Relaxed structures: RhPtO4

In RhPtO4, a fraction x of the Rh atoms was replaced by Ir. Every composition used one cell of 12 atoms with 2 of these sites, and the atoms and the lattice relaxed.

IrPtO4 (Cmmm), spin-polarized, relaxed in PBE (Quantum ESPRESSO):
{"group": "Cmmm", "cell": {"a": 6.435, "b": 6.467, "c": 3.206}, "sites": [["Ir", "2c", 0, 0.5, 0.5], ["O", "4g", 0.1888, 0.5, 0], ["O", "4j", 0, 0.1944, 0.5], ["Pt", "2a", 0, 0, 0]]}
